NbTaB2 (Pmc21)

NbTaB2 was built from NbWB2 (Pmc21) by replacing W by Ta.

How was it computed?
r2SCAN: meta-GGA DFT, gave the structure
HSE06: hybrid DFT, relaxed for itself
PBEsol: plane-wave DFT, relaxed for itself

Computing times, on virtual CPUs of a shared AMD EPYC server
Method | k-points | One run
r2SCAN | 12×8×6 | 77 s on 1 CPU
PBEsol | 12×8×6 | 54 s on 1 CPU
r2SCAN+SOC | 12×8×6 | 84 s on 2 CPUs
HSE06 | 10×7×5 | 56 s on 4 CPUs
HISS | 10×7×5 | 51 s on 4 CPUs
PBEsol+DMFT (w2dynamics) | 12×8×6 | not given
One run is the wall time to compute the 8-atom cell from scratch, at fixed geometry with those k-points, plus any analysis of its bands, orbitals and charges, which differs between methods. DMFT's k-points and times are for primitive cells, which can have fewer atoms, and one run covers its bands and all the iterations of its loop.

The resistivity is only the part that phonons cause in a perfect, ordered crystal, by the Boltzmann equation with harmonic phonons and no thermal expansion. In tests, half of 74 compounds measured 1.1 to 2 times r2SCAN's value, or 1.2 to 2.1 times PBEsol's, in part from their defects. A quarter measured more, carbides often several times as much, and a few about a third less than was computed. Spin-orbit coupling is left out, and can matter with Ta: in tests with Ta, W, Re, Ir and Pt, leaving it out put the resistivity 4 to 36% low. The mean over directions is the inverse of the mean conductivity, and is near a polycrystal's value. HSE06 tends to make a metal's bands too wide and its moments too large, so a GGA is often nearer to measurement.

Where are the atoms?
The crystal is orthorhombic (Pmc21). Its primitive cell in POSCAR format:
NbTaB2
1.0
3.1678 0 0
0 4.672 0
0 0 6.1288
B Nb Ta
4 2 2
Direct
0 0.3542 0.6421
0 0.6458 0.1421
0.5 0.1488 0.7062
0.5 0.8512 0.2062
0 0.1267 0.9992
0 0.8733 0.4992
0.5 0.3731 0.3495
0.5 0.6269 0.8495

What is known of its stability?
At 0 K, r2SCAN finds no imaginary vibration in a supercell of 192 atoms.

What does the calculation predict?
Property | r2SCAN | HSE06 | PBEsol
Formation energy (eV/atom) | −0.865 | −0.941 | −0.859
Volume per atom (Å³) | 11.34 | 11.24 | 11.18
Resistivity from phonons at 300 K (mean over directions), in μΩ cm | 12.1 | n/a | 11.3
Bulk modulus (GPa) | n/a | n/a | 290

It has no band gap in r2SCAN, and the states at the Fermi level are mainly Nb d and Ta d. It has none in HSE06 or HISS either. Dynamical mean-field theory (PBEsol+DMFT in w2dynamics; U = 3 eV and J = 0.48 eV on Nb d) describes the paramagnet at 600 K. Such results depend on U and J. The paramagnet is a Fermi liquid. It has a mass enhancement of 1.0 and no large unscreened d moment.